Monoclinic Pd8Bi3P from first principles

This crystal was built from Pd2Sb (Cmc21) by replacing Sb by P, then replacing 75% of the P by Bi in an ordered pattern.

How was it computed?
The geometry is from r2SCAN (500 eV cutoff) under symmetry constraints. Values from the hybrid HSE06 and PBEsol follow a separate relaxation.

Computing times, on virtual CPUs of a shared Intel Xeon server
Method | k-points | One run
r2SCAN | 9×5×9 | 2.4 min on 4 CPUs
PBEsol | 9×5×9 | 4.1 min on 2 CPUs
HSE06 | 9×5×9 | 3.4 min on 16 CPUs
One run is the wall time to compute the 12-atom cell from scratch, at fixed geometry with those k-points, plus any analysis of its bands, orbitals and charges, which differs between methods.

A machine-learned potential finds that this structure, once disturbed, distorts and gains at least 6 meV per atom. The formation energy's elemental references include orthorhombic P. HSE06 tends to make a metal's bands too wide and its moments too large, so a GGA is often nearer to measurement. The density of states is a broadened average over interpolated bands, and can be 20% or more from the value at the Fermi level itself.

What does the calculation predict?
Property | Method and value
Formation energy (eV/atom) | r2SCAN gives −0.293, HSE06 gives −0.481, PBEsol gives −0.309
Volume per atom (Å³) | r2SCAN gives 18.05, HSE06 gives 17.77, PBEsol gives 17.53
Density of states within 0.4 eV of E_F (states/eV per atom) | r2SCAN gives 0.37, HSE06 gives 0.28, PBEsol gives 0.38

It has no band gap in r2SCAN, and the states at the Fermi level are mainly Pd d and Bi p. It has none in HSE06 either.

What is known of its stability?
At 0 K, the machine-learned potential PET-MAD-S 1.6 finds a vibration that is very soft or unstable.

Where are the atoms?
data_Pd8Bi3P
_symmetry_space_group_name_H-M 'Cm'
_symmetry_Int_Tables_number 8
_cell_length_a 17.453
_cell_length_b 3.55
_cell_length_c 6.992
_cell_angle_alpha 90
_cell_angle_beta 90.72
_cell_angle_gamma 90
loop_
_atom_site_label
_atom_site_fract_x
_atom_site_fract_y
_atom_site_fract_z
Pd1 0.9615 0 0.4219
Pd2 0.024 0 0.0279
Pd3 0.8452 0 0.1276
Pd4 0.1725 0 0.6081
Pd5 0.6639 0 0.9491
Pd6 0.3403 0 0.4513
Pd7 0.5821 0 0.3083
Pd8 0.4132 0 0.8577
Bi1 0.7962 0 0.7296
Bi2 0.2073 0 0.2264
Bi3 0.5501 0 0.6846
P1 0.4436 0 0.1894